SrH4As2O8 (P-1)

SrH4As2O8 was built from CaH4As2O8 (P-1) by replacing Ca by Sr.

Method
We optimised the atoms and lattice with plane-wave PBE in VASP, keeping the symmetry. We then ran the hybrid HSE06@PBE (GPAW) on the result. For comparison we relaxed it with the machine-learned potential SevenNet-0.

Computing times, on virtual CPUs of a shared server
Method | k-points | One run
PBE (VASP) | 4×3×3 | not given
HSE06@PBE (GPAW) | 2×2×2 | 4.1 min on 12 CPUs
SevenNet-0 | n/a | under 1 s on 1 CPU
One run is the wall time to compute the 30-atom cell from scratch, at fixed geometry with those k-points, plus any analysis of its bands, orbitals and charges, which differs between methods.

Structure
The crystal is triclinic, P-1 (No. 2), with a = 5.983 Å, b = 8.111 Å, c = 8.883 Å, α = 111.4°, β = 108.7°, γ = 94.0°. Its sites are H 1f (1/2, 0, 1/2), 1c (0, 1/2, 0), 2i (0.356, 0.358, 0.725), 2i (0.261, 0.515, 0.496), 2i (0.080, 0.823, 0.431); O 2i (0.992, 0.065, 0.178), 2i (0.234, 0.400, 0.388), 2i (0.069, 0.212, 0.548), 2i (0.730, 0.326, 0.327), 2i (0.035, 0.663, 0.051), 2i (0.462, 0.908, 0.125), 2i (0.478, 0.589, 0.184), 2i (0.670, 0.124, 0.602); Sr 2i (0.316, 0.199, 0.088); As 2i (0.327, 0.772, 0.190), 2i (0.017, 0.759, 0.650).

Properties
Property | Method and value
Band gap (eV) | PBE gives 3.77, HSE06@PBE gives 5.67
Formation energy (eV/atom) | PBE gives −1.460, SevenNet-0 gives −1.501
Volume per atom (Å³) | PBE gives 12.38, SevenNet-0 gives 12.37
Bulk modulus (GPa) | SevenNet-0 gives 36
Harmonic-mean electron mass (m_e) | PBE gives 0.529

In PBE the gap is indirect; the valence edge is mainly O p; the conduction edge is mainly O p, O s and As s.

Stability
At 0 K, SevenNet-0 finds it unstable, with imaginary vibration at the zone centre (down to 457i cm⁻¹).